Relaxed structures: HgZnSeTe

In HgZnSeTe, every Hg atom was replaced by Be, Cd or Pb. Each began in the structure of HgZnSeTe, and the atoms and the lattice relaxed within its symmetry.

BeZnSeTe (R3m), relaxed in PBE (VASP):
{"group": "R3m", "cell": {"a": 4.036, "c": 19.699}, "sites": [["Be", "3a", 0, 0, 0.7553], ["Se", "3a", 0, 0, 0.8685], ["Te", "3a", 0, 0, 0.3805], ["Zn", "3a", 0, 0, 0.2456]]}

CdZnSeTe (R3m), relaxed in PBE (VASP):
{"group": "R3m", "cell": {"a": 4.359, "c": 21.681}, "sites": [["Cd", "3a", 0, 0, 0.7569], ["Se", "3a", 0, 0, 0.8799], ["Te", "3a", 0, 0, 0.368], ["Zn", "3a", 0, 0, 0.2452]]}

PbZnSeTe (R3m), unstable to distortion according to a learned potential, relaxed in PBE (VASP):
{"group": "R3m", "cell": {"a": 4.206, "c": 26.472}, "sites": [["Pb", "3a", 0, 0, 0.756], ["Se", "3a", 0, 0, 0.8913], ["Te", "3a", 0, 0, 0.3556], ["Zn", "3a", 0, 0, 0.2472]]}

CdZnSeTe (R3m), held on the lattice of HgZnSeTe, relaxed in PBE (VASP):
{"group": "R3m", "cell": {"a": 4.377, "c": 21.74}, "sites": [["Cd", "3a", 0, 0, 0.2433], ["Se", "3a", 0, 0, 0.1202], ["Te", "3a", 0, 0, 0.6318], ["Zn", "3a", 0, 0, 0.7547]]}
